Relaxed structures: Cs2RbIrH6

In Cs2RbIrH6, a fraction x of the Cs atoms was replaced by K. Every composition used one cell of 10 atoms with 2 of these sites, and the atoms and the lattice relaxed.

Cs2RbIrH6 (Fm-3m), relaxed in PBEsol (our DFT code):
{"group": "Fm-3m", "cell": {"a": 8.835}, "sites": [["Cs", "8c", 0.25, 0.25, 0.25], ["H", "24e", 0, 0, 0.3095], ["Ir", "4b", 0, 0, 0.5], ["Rb", "4a", 0, 0, 0]]}

Cs2RbIrH6 (Fm-3m), relaxed in BEEF-vdW (VASP):
{"group": "Fm-3m", "cell": {"a": 9.113}, "sites": [["Cs", "8c", 0.25, 0.25, 0.25], ["H", "24e", 0, 0, 0.3125], ["Ir", "4b", 0, 0, 0.5], ["Rb", "4a", 0, 0, 0]]}

Cs2RbIrH6 (Fm-3m), relaxed in LDA (Quantum ESPRESSO):
{"group": "Fm-3m", "cell": {"a": 8.683}, "sites": [["Cs", "8c", 0.25, 0.25, 0.25], ["H", "24e", 0, 0, 0.3072], ["Ir", "4b", 0, 0, 0.5], ["Rb", "4a", 0, 0, 0]]}

Cs2RbIrH6 (Fm-3m), relaxed in r2SCAN+D3(BJ)-ATM (our DFT code):
{"group": "Fm-3m", "cell": {"a": 8.886}, "sites": [["Cs", "8c", 0.25, 0.25, 0.25], ["H", "24e", 0, 0, 0.3108], ["Ir", "4b", 0, 0, 0.5], ["Rb", "4a", 0, 0, 0]]}

CsKRbIrH6 (F-43m), relaxed in PBEsol (our DFT code):
{"group": "F-43m", "cell": {"a": 8.658}, "sites": [["Cs", "4c", 0.25, 0.25, 0.25], ["H", "24f", 0, 0, 0.3063], ["Ir", "4b", 0, 0, 0.5], ["K", "4d", 0.25, 0.25, 0.75], ["Rb", "4a", 0, 0, 0]]}

CsKRbIrH6 (F-43m), relaxed in BEEF-vdW (VASP):
{"group": "F-43m", "cell": {"a": 8.893}, "sites": [["Cs", "4c", 0.25, 0.25, 0.25], ["H", "24f", 0, 0, 0.3087], ["Ir", "4b", 0, 0, 0.5], ["K", "4d", 0.25, 0.25, 0.75], ["Rb", "4a", 0, 0, 0]]}

CsKRbIrH6 (F-43m), relaxed in LDA (Quantum ESPRESSO):
{"group": "F-43m", "cell": {"a": 8.51}, "sites": [["Cs", "4c", 0.25, 0.25, 0.25], ["H", "24f", 0, 0, 0.304], ["Ir", "4b", 0, 0, 0.5], ["K", "4d", 0.25, 0.25, 0.75], ["Rb", "4a", 0, 0, 0]]}

CsKRbIrH6 (F-43m), relaxed in r2SCAN+D3(BJ)-ATM (our DFT code):
{"group": "F-43m", "cell": {"a": 8.686}, "sites": [["Cs", "4c", 0.25, 0.25, 0.25], ["H", "24f", 0, 0, 0.3073], ["Ir", "4b", 0, 0, 0.5], ["K", "4d", 0.25, 0.25, 0.75], ["Rb", "4a", 0, 0, 0]]}

K2RbIrH6 (Fm-3m), relaxed in LDA (Quantum ESPRESSO):
{"group": "Fm-3m", "cell": {"a": 8.292}, "sites": [["H", "24e", 0, 0, 0.3], ["Ir", "4b", 0, 0, 0.5], ["K", "8c", 0.25, 0.25, 0.25], ["Rb", "4a", 0, 0, 0]]}

K2RbIrH6 (Fm-3m), relaxed in r2SCAN+D3(BJ)-ATM (our DFT code):
{"group": "Fm-3m", "cell": {"a": 8.437}, "sites": [["H", "24e", 0, 0, 0.3028], ["Ir", "4b", 0, 0, 0.5], ["K", "8c", 0.25, 0.25, 0.25], ["Rb", "4a", 0, 0, 0]]}
